Relaxed structures: YHf3N4

In YHf3N4, every Hf atom was replaced by Ti, Zr or Sn. Each began in the structure of YHf3N4, and the atoms and the lattice relaxed within its symmetry.

YHf3N4 (P63/mmc), relaxed in PBEsol (our DFT code):
{"group": "P6_3/mmc", "cell": {"a": 3.223, "c": 21.334}, "sites": [["Hf", "2a", 0, 0, 0], ["Hf", "4f", "1/3", "2/3", 0.6216], ["N", "4e", 0, 0, 0.178], ["N", "4f", "1/3", "2/3", 0.0604], ["Y", "2c", "1/3", "2/3", 0.25]]}

YHf3N4 (P63/mmc), relaxed in BEEF-vdW (VASP):
{"group": "P6_3/mmc", "cell": {"a": 3.254, "c": 21.55}, "sites": [["Hf", "2a", 0, 0, 0], ["Hf", "4f", "1/3", "2/3", 0.6216], ["N", "4e", 0, 0, 0.1772], ["N", "4f", "1/3", "2/3", 0.0603], ["Y", "2c", "1/3", "2/3", 0.25]]}

YHf3N4 (P63/mmc), relaxed in r2SCAN+SOC (our DFT code):
{"group": "P6_3/mmc", "cell": {"a": 3.242, "c": 21.472}, "sites": [["Hf", "2a", 0, 0, 0], ["Hf", "4f", "1/3", "2/3", 0.6217], ["N", "4e", 0, 0, 0.1772], ["N", "4f", "1/3", "2/3", 0.0603], ["Y", "2c", "1/3", "2/3", 0.25]]}

YHf3N4 (P63/mmc), relaxed in HSE06 (our DFT code):
{"group": "P6_3/mmc", "cell": {"a": 3.239, "c": 21.431}, "sites": [["Hf", "2a", 0, 0, 0], ["Hf", "4f", "1/3", "2/3", 0.6217], ["N", "4e", 0, 0, 0.1778], ["N", "4f", "1/3", "2/3", 0.0606], ["Y", "2c", "1/3", "2/3", 0.25]]}

YHf3N4 (P63/mmc), relaxed in optB88-vdW (SIESTA):
{"group": "P6_3/mmc", "cell": {"a": 3.258, "c": 21.581}, "sites": [["Hf", "2a", 0, 0, 0], ["Hf", "4f", "1/3", "2/3", 0.6218], ["N", "4e", 0, 0, 0.1777], ["N", "4f", "1/3", "2/3", 0.0603], ["Y", "2c", "1/3", "2/3", 0.25]]}

YTi3N4 (P63/mmc), relaxed in r2SCAN+SOC (our DFT code):
{"group": "P6_3/mmc", "cell": {"a": 3.08, "c": 20.469}, "sites": [["N", "4e", 0, 0, 0.1738], ["N", "4f", "1/3", "2/3", 0.0584], ["Ti", "2a", 0, 0, 0], ["Ti", "4f", "1/3", "2/3", 0.6177], ["Y", "2c", "1/3", "2/3", 0.25]]}

YZr3N4 (P63/mmc), relaxed in PBEsol (our DFT code):
{"group": "P6_3/mmc", "cell": {"a": 3.252, "c": 21.486}, "sites": [["N", "4e", 0, 0, 0.1796], ["N", "4f", "1/3", "2/3", 0.0608], ["Y", "2c", "1/3", "2/3", 0.25], ["Zr", "2a", 0, 0, 0], ["Zr", "4f", "1/3", "2/3", 0.6218]]}

YZr3N4 (P63/mmc), relaxed in r2SCAN+SOC (our DFT code):
{"group": "P6_3/mmc", "cell": {"a": 3.277, "c": 21.654}, "sites": [["N", "4e", 0, 0, 0.1793], ["N", "4f", "1/3", "2/3", 0.0608], ["Y", "2c", "1/3", "2/3", 0.25], ["Zr", "2a", 0, 0, 0], ["Zr", "4f", "1/3", "2/3", 0.6219]]}

YSn3N4 (P63/mmc), unstable to distortion according to a learned potential, relaxed in PBEsol (our DFT code):
{"group": "P6_3/mmc", "cell": {"a": 3.277, "c": 24.653}, "sites": [["N", "4e", 0, 0, 0.192], ["N", "4f", "1/3", "2/3", 0.094], ["Sn", "2a", 0, 0, 0], ["Sn", "4f", "1/3", "2/3", 0.6332], ["Y", "2c", "1/3", "2/3", 0.25]]}

YSn3N4 (P63/mmc), unstable to distortion according to a learned potential, relaxed in BEEF-vdW (VASP):
{"group": "P6_3/mmc", "cell": {"a": 3.328, "c": 25.185}, "sites": [["N", "4e", 0, 0, 0.1927], ["N", "4f", "1/3", "2/3", 0.0954], ["Sn", "2a", 0, 0, 0], ["Sn", "4f", "1/3", "2/3", 0.634], ["Y", "2c", "1/3", "2/3", 0.25]]}

YSn3N4 (P63/mmc), unstable to distortion according to a learned potential, relaxed in r2SCAN+SOC (our DFT code):
{"group": "P6_3/mmc", "cell": {"a": 3.284, "c": 24.92}, "sites": [["N", "4e", 0, 0, 0.192], ["N", "4f", "1/3", "2/3", 0.0957], ["Sn", "2a", 0, 0, 0], ["Sn", "4f", "1/3", "2/3", 0.6338], ["Y", "2c", "1/3", "2/3", 0.25]]}

YSn3N4 (P63/mmc), unstable to distortion according to a learned potential, relaxed in HSE06 (our DFT code):
{"group": "P6_3/mmc", "cell": {"a": 3.271, "c": 24.794}, "sites": [["N", "4e", 0, 0, 0.1919], ["N", "4f", "1/3", "2/3", 0.0956], ["Sn", "2a", 0, 0, 0], ["Sn", "4f", "1/3", "2/3", 0.6337], ["Y", "2c", "1/3", "2/3", 0.25]]}

YSn3N4 (P63/mmc), unstable to distortion according to a learned potential, relaxed in optB88-vdW (SIESTA):
{"group": "P6_3/mmc", "cell": {"a": 3.344, "c": 25.174}, "sites": [["N", "4e", 0, 0, 0.193], ["N", "4f", "1/3", "2/3", 0.0937], ["Sn", "2a", 0, 0, 0], ["Sn", "4f", "1/3", "2/3", 0.6337], ["Y", "2c", "1/3", "2/3", 0.25]]}

YTi3N4 (P63/mmc), held on the lattice of YHf3N4, relaxed in r2SCAN (our DFT code):
{"group": "P6_3/mmc", "cell": {"a": 3.243, "c": 21.478}, "sites": [["N", "4e", 0, 0, 0.1735], ["N", "4f", "1/3", "2/3", 0.0583], ["Ti", "2a", 0, 0, 0], ["Ti", "4f", "1/3", "2/3", 0.6182], ["Y", "2c", "1/3", "2/3", 0.25]]}

YTi3N4 (P63/mmc), held on the lattice of YHf3N4, relaxed in PBEsol (our DFT code):
{"group": "P6_3/mmc", "cell": {"a": 3.223, "c": 21.334}, "sites": [["N", "4e", 0, 0, 0.1733], ["N", "4f", "1/3", "2/3", 0.0582], ["Ti", "2a", 0, 0, 0], ["Ti", "4f", "1/3", "2/3", 0.618], ["Y", "2c", "1/3", "2/3", 0.25]]}

YTi3N4 (P63/mmc), held on the lattice of YHf3N4, relaxed in r2SCAN+SOC (our DFT code):
{"group": "P6_3/mmc", "cell": {"a": 3.242, "c": 21.472}, "sites": [["N", "4e", 0, 0, 0.1735], ["N", "4f", "1/3", "2/3", 0.0583], ["Ti", "2a", 0, 0, 0], ["Ti", "4f", "1/3", "2/3", 0.6182], ["Y", "2c", "1/3", "2/3", 0.25]]}
